Relaxed structures: Si

In pure Si, a fraction x of the Si atoms was replaced by Ge. Every composition used one cell of 8 atoms, and the atoms and the lattice relaxed.

Si3Ge (Cc), relaxed in PBE (VASP):
{"group": "Cc", "cell": {"a": 9.519, "b": 6.747, "c": 6.742, "beta": 134.87}, "sites": [["Ge", "4a", 0.3973, 0.1053, 0.5002], ["Si", "4a", 0.0977, 0.102, 0.6974], ["Si", "4a", 0.1052, 0.3967, 0.5071], ["Si", "4a", 0.3998, 0.4053, 0.2953]]}

SiGe3 (Cc), relaxed in PBE (VASP):
{"group": "Cc", "cell": {"a": 9.791, "b": 6.945, "c": 6.942, "beta": 134.81}, "sites": [["Ge", "4a", 0.0972, 0.4004, 0.702], ["Ge", "4a", 0.1055, 0.1003, 0.5023], ["Ge", "4a", 0.397, 0.3917, 0.4948], ["Si", "4a", 0.4003, 0.0966, 0.301]]}
